Relaxed structures: Na3Sb

Biaxial strain was applied to Na3Sb in the (11-20) plane. Positive strain is tensile. The atoms and the rest of the lattice relaxed, so that the only stress is the imposed one.

Na3Sb (P63/mmc), -2.4% biaxial strain in the (11-20) plane, relaxed in PBEsol (VASP):
{"group": "Cmcm", "cell": {"a": 5.361, "b": 8.967, "c": 9.204}, "sites": [["Na", "4c", 0, 0.0019, 0.75], ["Na", "8f", 0, 0.3324, 0.083], ["Sb", "4c", 0, 0.3378, 0.75]]}

Na3Sb (P63/mmc), -1.2% biaxial strain in the (11-20) plane, relaxed in PBEsol (VASP):
{"group": "Cmcm", "cell": {"a": 5.333, "b": 9.077, "c": 9.317}, "sites": [["Na", "4c", 0, 0.0011, 0.75], ["Na", "8f", 0, 0.3329, 0.0828], ["Sb", "4c", 0, 0.3358, 0.75]]}

Na3Sb (P63/mmc), +1.2% biaxial strain in the (11-20) plane, relaxed in PBEsol (VASP):
{"group": "Cmcm", "cell": {"a": 5.274, "b": 9.298, "c": 9.543}, "sites": [["Na", "4c", 0, 0.0012, 0.75], ["Na", "8f", 0, 0.3334, 0.5826], ["Sb", "4c", 0, 0.3306, 0.25]]}

Na3Sb (P63/mmc), +2.4% biaxial strain in the (11-20) plane, relaxed in PBEsol (VASP):
{"group": "Cmcm", "cell": {"a": 5.243, "b": 9.408, "c": 9.656}, "sites": [["Na", "4c", 0, 0.0032, 0.75], ["Na", "8f", 0, 0.3333, 0.5825], ["Sb", "4c", 0, 0.3271, 0.25]]}

Na3Sb (P63/mmc), +2.4% biaxial strain in the (11-20) plane, other dimensions held, relaxed in PBEsol (VASP):
{"group": "Cmcm", "cell": {"a": 5.304, "b": 9.408, "c": 9.656}, "sites": [["Na", "4c", 0, 0.002, 0.75], ["Na", "8f", 0, 0.3332, 0.5824], ["Sb", "4c", 0, 0.3293, 0.25]]}
